Relaxed structures: Zn2VSe4

Superlattices of Zn2VSe4 and Zn2VS4 were built with (001) interfaces. Each has n planes of Se and then n of S, and n was varied. Each stands free: its atoms and lattice relaxed, so the two kinds of layer share one in-plane lattice. The two pure crystals are given unstrained, in the same structure.

Zn2VSe4 (I-4), spin-polarized, relaxed in optB88-vdW (SIESTA):
{"group": "I-4", "cell": {"a": 5.545, "c": 10.815}, "sites": [["Se", "8g", 0.2196, 0.7397, 0.3692], ["V", "2b", 0, 0, 0.5], ["Zn", "2a", 0, 0, 0], ["Zn", "2d", 0, 0.5, 0.75]]}

Zn2VSe2S2 (C2), 1 + 1 superlattice, spin-polarized, relaxed in PBEsol (VASP):
{"group": "C2", "cell": {"a": 7.534, "b": 10.534, "c": 5.361, "beta": 134.47}, "sites": [["S", "4c", 0.2331, 0.6267, 0.9831], ["Se", "4c", 0.2429, 0.8712, 0.5228], ["V", "2a", 0, 0.5077, 0], ["Zn", "2a", 0, 0.0045, 0], ["Zn", "2b", 0, 0.242, 0.5]]}

Zn2VSe2S2 (C2), 1 + 1 superlattice, spin-polarized, relaxed in optB88-vdW (SIESTA):
{"group": "C2", "cell": {"a": 7.6, "b": 10.61, "c": 5.403, "beta": 134.46}, "sites": [["S", "4c", 0.2261, 0.6284, 0.9727], ["Se", "4c", 0.2392, 0.8698, 0.5217], ["V", "2a", 0, 0.5064, 0], ["Zn", "2a", 0, 0.0065, 0], ["Zn", "2b", 0, 0.2406, 0.5]]}

Zn2VSe2S2 (P-4), 2 + 2 superlattice, spin-polarized, relaxed in PBEsol (VASP):
{"group": "P-4", "cell": {"a": 5.365, "c": 10.535}, "sites": [["S", "4h", 0.2336, 0.2458, 0.3807], ["Se", "4h", 0.2379, 0.719, 0.1364], ["V", "1b", 0, 0, 0.5], ["V", "1c", 0.5, 0.5, 0], ["Zn", "1a", 0, 0, 0], ["Zn", "1d", 0.5, 0.5, 0.5], ["Zn", "2g", 0, 0.5, 0.7398]]}

Zn2VS4 (I-4), spin-polarized, relaxed in PBEsol (VASP):
{"group": "I-4", "cell": {"a": 5.237, "c": 10.316}, "sites": [["S", "8g", 0.2287, 0.7492, 0.3737], ["V", "2b", 0, 0, 0.5], ["Zn", "2a", 0, 0, 0], ["Zn", "2d", 0, 0.5, 0.75]]}

Zn2VS4 (I-4), spin-polarized, relaxed in optB88-vdW (SIESTA):
{"group": "I-4", "cell": {"a": 5.28, "c": 10.373}, "sites": [["S", "8g", 0.2226, 0.7449, 0.3718], ["V", "2b", 0, 0, 0.5], ["Zn", "2a", 0, 0, 0], ["Zn", "2d", 0, 0.5, 0.75]]}
